Relaxed structures: GeZrO3

In GeZrO3 at 0.5 GPa, every Zr atom was replaced by Ti, Sn or Hf. Each began in the structure of GeZrO3, and the atoms and the lattice relaxed at 0.5 GPa within its symmetry.

GeZrO3 (I4/m), at 0.5 GPa, relaxed in PBE (VASP):
{"group": "I4/m", "cell": {"a": 13.048, "c": 3.903}, "sites": [["Ge", "8h", 0.1461, 0.8057, 0.5], ["O", "8h", 0.0302, 0.3984, 0.5], ["O", "8h", 0.0617, 0.7699, 0], ["O", "8h", 0.1747, 0.2995, 0], ["Zr", "8h", 0.0288, 0.3482, 0]]}

GeTiO3 (I4/m), at 0.5 GPa, relaxed in PBE (VASP):
{"group": "I4/m", "cell": {"a": 12.429, "c": 3.708}, "sites": [["Ge", "8h", 0.1421, 0.8084, 0.5], ["O", "8h", 0.0273, 0.3957, 0.5], ["O", "8h", 0.0537, 0.7613, 0], ["O", "8h", 0.1708, 0.2937, 0], ["Ti", "8h", 0.0338, 0.3536, 0]]}

GeSnO3 (I4/m), at 0.5 GPa, relaxed in PBE (VASP):
{"group": "I4/m", "cell": {"a": 13.502, "c": 3.728}, "sites": [["Ge", "8h", 0.1386, 0.7956, 0.5], ["O", "8h", 0.0014, 0.3951, 0.5], ["O", "8h", 0.0628, 0.7553, 0], ["O", "8h", 0.1757, 0.2883, 0], ["Sn", "8h", 0.043, 0.3486, 0]]}

GeHfO3 (I4/m), at 0.5 GPa, relaxed in PBE (VASP):
{"group": "I4/m", "cell": {"a": 12.977, "c": 3.885}, "sites": [["Ge", "8h", 0.1436, 0.8053, 0.5], ["Hf", "8h", 0.0304, 0.3505, 0], ["O", "8h", 0.0286, 0.3991, 0.5], ["O", "8h", 0.06, 0.7679, 0], ["O", "8h", 0.1739, 0.2996, 0]]}
